Relaxed structures: AuAgCuIn

Films of AuAgCuIn with (11-20) faces were cut to different thicknesses. Each has the bulk's composition, and bare surfaces. The in-plane lattice was held at the bulk's, and all atoms relaxed.

AuAgCuIn (P3m1), relaxed in r2SCAN:
{"group": "P3m1", "cell": {"a": 3.032, "c": 8.783}, "sites": [["Ag", "1b", "1/3", "2/3", 0.2552], ["Au", "1a", 0, 0, 0.5183], ["Cu", "1b", "1/3", "2/3", 0.7439], ["In", "1a", 0, 0, 0.9826]]}

AuAgCuIn (P3m1), relaxed in PBEsol:
{"group": "P3m1", "cell": {"a": 2.982, "c": 8.792}, "sites": [["Ag", "1b", "1/3", "2/3", 0.2548], ["Au", "1a", 0, 0, 0.5168], ["Cu", "1b", "1/3", "2/3", 0.7444], ["In", "1a", 0, 0, 0.984]]}

The (11-20) surface of AuAgCuIn (P3m1), 4.5 Å film, relaxed in r2SCAN:
12
Lattice="8.7853 0 0 0 5.2505 0 0 0 15.9819" pbc="T T F"
In 0.132 2.538 6.104
Ag 6.563 0.968 6.612
Au 4.278 2.578 6.57
Cu 2.22 1.096 6.805
Cu 2.189 3.399 7.991
Ag 6.597 3.536 7.991
In 0.143 5.087 7.991
Au 4.22 5.124 7.991
Cu 2.22 1.096 9.177
Ag 6.563 0.968 9.37
Au 4.278 2.578 9.411
In 0.132 2.538 9.878

The (11-20) surface of AuAgCuIn (P3m1), 4.5 Å film, relaxed in PBEsol:
12
Lattice="8.7922 0 0 0 5.1642 0 0 0 15.9819" pbc="T T F"
In 0.12 2.494 6.161
Ag 6.57 0.946 6.623
Au 4.285 2.53 6.605
Cu 2.222 1.055 6.811
Cu 2.197 3.381 7.991
Ag 6.598 3.479 7.991
In 0.123 5.018 7.991
Au 4.252 5.059 7.991
Cu 2.222 1.055 9.171
Ag 6.57 0.946 9.359
Au 4.285 2.53 9.377
In 0.12 2.494 9.821

The (11-20) surface of AuAgCuIn (P3m1), 6.0 Å film, relaxed in r2SCAN:
16
Lattice="8.7853 0 0 0 5.2505 0 0 0 17.4728" pbc="T T F"
In 0.063 2.618 6.037
Ag 6.609 0.945 6.67
Cu 2.126 1.264 6.895
Au 4.337 2.475 6.931
Au 4.168 5.085 7.467
In 0.167 5.111 7.825
Ag 6.641 3.578 7.938
Cu 2.245 3.425 8.175
Cu 2.245 0.799 9.298
Ag 6.641 0.953 9.535
In 0.167 2.486 9.648
Au 4.168 2.46 10.006
Au 4.337 5.1 10.542
Cu 2.126 3.889 10.578
Ag 6.609 3.57 10.802
In 0.063 5.244 11.436

The (11-20) surface of AuAgCuIn (P3m1), 6.0 Å film, relaxed in PBEsol:
16
Lattice="8.7922 0 0 0 5.1642 0 0 0 17.4728" pbc="T T F"
In 0.111 2.497 6.164
Ag 6.577 0.937 6.671
Au 4.305 2.503 6.796
Cu 2.193 1.127 7.038
In 0.103 5.049 7.844
Au 4.273 5.061 7.824
Ag 6.631 3.474 7.938
Cu 2.182 3.451 7.972
Cu 2.182 0.869 9.501
Ag 6.631 0.892 9.535
In 0.103 2.467 9.629
Au 4.273 2.479 9.649
Cu 2.193 3.709 10.434
Au 4.305 5.085 10.676
Ag 6.577 3.519 10.802
In 0.111 5.079 11.309

The (11-20) surface of AuAgCuIn (P3m1), 7.5 Å film, relaxed in r2SCAN:
20
Lattice="8.7853 0 0 0 5.2505 0 0 0 18.9637" pbc="T T F"
In 0.156 2.522 6.117
Ag 6.578 1 6.579
Au 4.374 2.556 6.815
Cu 2.203 3.809 7.336
Cu 2.213 1.306 7.435
In 0.036 5.155 7.66
Au 4.376 5.177 7.94
Ag 6.66 3.499 8.034
Ag 6.628 0.916 9.482
In 0.486 2.515 9.482
Au 3.41 2.643 9.482
Cu 2.173 5.137 9.482
Ag 6.66 3.499 10.93
Au 4.376 5.177 11.023
In 0.036 5.155 11.304
Cu 2.213 1.306 11.528
Cu 2.203 3.809 11.628
Au 4.374 2.556 12.149
Ag 6.578 1 12.385
In 0.156 2.522 12.847

The (11-20) surface of AuAgCuIn (P3m1), 7.5 Å film, relaxed in PBEsol:
20
Lattice="8.7922 0 0 0 5.1642 0 0 0 18.9637" pbc="T T F"
In 0.131 2.482 6.14
Ag 6.574 0.959 6.619
Au 4.391 2.52 6.846
Cu 2.21 3.76 7.336
Cu 2.217 1.281 7.422
In 0.029 5.074 7.701
Au 4.381 5.095 7.997
Ag 6.666 3.435 8.052
Ag 6.645 0.908 9.482
In 0.5 2.491 9.482
Au 3.437 2.577 9.482
Cu 2.163 5.059 9.482
Ag 6.666 3.435 10.911
Au 4.381 5.095 10.967
In 0.029 5.074 11.262
Cu 2.217 1.281 11.542
Cu 2.21 3.76 11.628
Au 4.391 2.52 12.117
Ag 6.574 0.959 12.344
In 0.131 2.482 12.824

The (11-20) surface of AuAgCuIn (P3m1), 8.9 Å film, relaxed in r2SCAN:
24
Lattice="8.7853 0 0 0 5.2505 0 0 0 20.4547" pbc="T T F"
In 0.076 2.471 5.99
Ag 6.5 1.038 6.627
Au 4.243 2.748 6.758
Cu 2.14 1.441 7.303
In 0.145 5.049 7.529
Au 4.252 0.055 7.871
Ag 6.579 3.553 7.997
Cu 2.297 3.692 8.317
In 0.15 2.434 9.344
Ag 6.663 0.761 9.518
Cu 2.184 0.651 9.622
Au 4.305 2.361 9.627
Cu 2.184 3.276 10.832
Au 4.305 4.986 10.827
Ag 6.663 3.386 10.936
In 0.15 5.06 11.111
Cu 2.297 1.067 12.137
Ag 6.579 0.928 12.457
Au 4.252 2.68 12.584
In 0.145 2.424 12.926
Cu 2.14 4.066 13.151
Au 4.243 0.123 13.696
Ag 6.5 3.663 13.828
In 0.076 5.096 14.464

The (11-20) surface of AuAgCuIn (P3m1), 8.9 Å film, relaxed in PBEsol:
24
Lattice="8.7922 0 0 0 5.1642 0 0 0 20.4547" pbc="T T F"
In 0.07 2.417 6.037
Ag 6.499 0.998 6.667
Au 4.252 2.668 6.8
Cu 2.153 1.358 7.306
In 0.108 4.971 7.579
Au 4.28 0.032 7.962
Ag 6.589 3.48 8.015
Cu 2.271 3.635 8.284
In 0.146 2.408 9.366
Ag 6.669 0.768 9.523
Cu 2.202 0.678 9.649
Au 4.327 2.409 9.599
Cu 2.202 3.26 10.806
Ag 6.669 3.35 10.932
Au 4.327 4.991 10.856
In 0.146 4.99 11.088
Cu 2.271 1.052 12.17
Ag 6.589 0.898 12.44
Au 4.28 2.614 12.492
In 0.108 2.389 12.875
Cu 2.153 3.94 13.149
Au 4.252 0.086 13.655
Ag 6.499 3.58 13.788
In 0.07 4.999 14.417
